Trigonal Ba2AuO2Br from first principles

This crystal was derived from Ba2CuO2Br (R-3m) by replacing Cu by Au.

We optimised the atoms and lattice with plane-wave r2SCAN in VASP, keeping the symmetry. We then ran the hybrid HSE06 (VASP) on the result.

Computing times, on virtual CPUs of a shared AMD EPYC server
Method | k-points | One run
r2SCAN (VASP) | 7×7×7 | 5.1 min on 4 CPUs
r2SCANh (VASP) | 4×4×4 | 6.2 min on 12 CPUs
HSE06 (VASP) | 4×4×4 | 7 min on 12 CPUs
HSE06+BSE (VASP) | 7×7×7 | 74 min on 16 CPUs
One run is the wall time to compute the 6-atom cell from scratch, at fixed geometry with those k-points, plus any analysis of its bands, orbitals and charges, which differs between methods. The time of a method with +BSE in its name includes its semilocal bands and screening, but not the run whose gap it borrows.

The formation energy's elemental references include the Br2 molecule. For the thermal conductivity, force constants were fitted to randomly displaced supercells, with k-meshes of their own, for the phonons' Boltzmann equation with three-phonon, four-phonon and isotope scattering. The crystal is perfect, ordered and at its 0 K volume, and conduction and scattering by electrons are left out. With r2SCAN or PBEsol, half of about 90 measured crystals came within a fifth and nine in ten within a factor of 2, not counting the softest and most anharmonic, for which no value is given. Heat that tunnels between modes is added, by Wigner's formula. Where no program gave Born charges under r2SCAN, PBEsol's were used, which in eleven tests changed a value by up to 4%. A learned potential lacks long-range dipole forces, and is typically 10 to 25% from DFT.

The crystal is trigonal (R-3m). Its primitive cell in JSON:
{"lattice_angstrom": [[2.1691, 3.757, 0.0], [-2.1691, 3.757, 0.0], [0.0, -2.5047, 9.969]], "species": ["O", "O", "Au", "Br", "Ba", "Ba"], "fractional": [[0.0671, 0.0671, 0.2012], [0.9329, 0.9329, 0.7988], [0.0, 0.0, 0.0], [0.5, 0.5, 0.5], [0.2464, 0.2464, 0.7392], [0.7536, 0.7536, 0.2608]]}

At 0 K, r2SCAN finds no imaginary vibration at the zone centre.

Property | Method and value
Band gap (eV) | r2SCAN gives 2.60, HSE06 gives 3.55
Formation energy (eV/atom) | r2SCAN gives −2.272
Volume per atom (Å³) | r2SCAN gives 27.08
Mean lattice thermal conductivity at 300 K (W/(m K)) | r2SCAN gives 2.95

In r2SCAN the gap is direct; the valence edge is mainly O p and Au d; the conduction edge is mainly Au p and Ba d. The machine-learned potential PET-OMAD-S disagrees on the mean lattice thermal conductivity at 300 K, giving 2.11 W/(m K). VdW-DF2 in the program VASP disagrees on the volume per atom, giving 29.04 Å³. Excitons were added by the Bethe-Salpeter equation (HSE06+BSE, in VASP), on r2SCAN bands moved rigidly to the gap of HSE06. In tests, such excitons' binding energies lay 10 to 90% above those of published calculations. The ions are held still. In a polar crystal their screening weakens the real binding, at times severalfold if it is well under 1 eV. HSE06's gap is often 1 to 3 eV too narrow in a wide-gap crystal, and about 1 eV in a thin film, which puts the excitons too low by as much, and an index up to 15% too high. In HSE06+BSE, the lowest direct exciton's binding energy is 0.96 eV and the lowest bright exciton's energy is 2.64 eV. The binding energy counts from the smallest direct gap, and that exciton is dark or weak.